Relaxed structures: HfZrTi2O8

One point defect at a time was put into HfZrTi2O8: O vacancy (site 1 of 8); Hf-on-Ti antisite (site 2 of 2); H interstitial. The perfect cell has 24 atoms. Its lattice was held, and the atoms relaxed.

A neutral O vacancy (site 1 of 8) in HfZrTi2O8 (Pm), 24-atom cell, relaxed in PBEsol (GPAW):
23
Lattice="-5.617 3.3524 0.2772 -5.617 -3.3524 0.2772 3.4827 0 6.6042" pbc="T T T"
O -4.868 2.514 0.8
O -4.878 -0.838 0.893
O -2.592 0.847 1.218
O -8.209 0.829 1.495
Ti -6.225 -2.491 1.584
Ti -6.225 0.815 1.584
Hf -3.232 -0.838 2.199
O -1.109 -0.838 2.18
Hf -3.273 2.514 2.185
O -6.752 -0.838 2.491
O -4.604 -2.513 2.87
O -4.604 0.837 2.87
O -3.125 -0.838 4.272
O -3.141 2.514 4.257
O -0.948 0.889 4.791
Zr -4.518 -2.487 4.94
Zr -4.518 0.811 4.94
O -6.565 0.788 5.068
Ti -1.595 2.514 5.523
Ti -1.509 -0.838 5.606
O 0.468 -0.838 5.615
O -2.908 -2.397 6.308
O -2.908 0.721 6.308

A neutral Hf-on-Ti antisite (site 2 of 2) in HfZrTi2O8 (Pm), 24-atom cell, relaxed in PBEsol (GPAW):
24
Lattice="-5.617 3.3524 0.2772 -5.617 -3.3524 0.2772 3.4827 0 6.6042" pbc="T T T"
O -4.895 -0.85 0.854
O -4.895 2.526 0.854
O -2.615 0.838 1.244
O -8.233 0.838 1.479
Hf -6.168 -2.514 1.605
Ti -6.246 0.838 1.618
Hf -3.247 -0.84 2.205
Hf -3.247 2.516 2.205
O -1.143 -0.917 2.283
O -6.76 -0.759 2.561
O -4.534 -2.514 2.921
O -4.606 0.838 2.88
O -3.138 -0.81 4.276
O -3.138 2.486 4.276
O -1.026 0.838 4.65
O -6.618 0.838 4.947
Zr -4.501 -2.514 4.979
Zr -4.499 0.838 4.965
Ti -1.534 -0.838 5.531
Ti -1.534 2.515 5.531
O 0.437 -0.831 5.624
O -5.18 -0.845 5.901
O -2.842 -2.514 6.203
O -2.855 0.838 6.312

A neutral H interstitial in HfZrTi2O8 (Pm), 24-atom cell, spin-polarized, relaxed in PBEsol (GPAW):
25
Lattice="-5.617 3.3524 0.2772 -5.617 -3.3524 0.2772 3.4827 0 6.6042" pbc="T T T"
O -4.882 -0.838 0.915
O -4.874 2.514 0.862
O -2.518 0.791 1.273
Ti -6.135 -2.449 1.578
Ti -6.135 0.773 1.578
O -8.135 0.885 1.55
Hf -3.262 -0.838 2.233
Hf -3.2 2.514 2.183
O -1.06 -0.838 2.364
O -6.704 -0.838 2.499
O -4.565 -2.542 2.898
O -4.565 0.866 2.898
H -0.687 -0.838 3.269
O -3.108 -0.838 4.275
O -3.092 2.514 4.27
O -0.96 0.824 4.653
O -6.577 0.852 4.93
Zr -4.451 -2.514 4.989
Zr -4.451 0.838 4.989
Ti -1.486 2.514 5.542
Ti -1.509 -0.838 5.595
O 0.497 -0.838 5.655
O -5.128 -0.838 5.932
O -2.794 -2.473 6.283
O -2.794 0.797 6.283
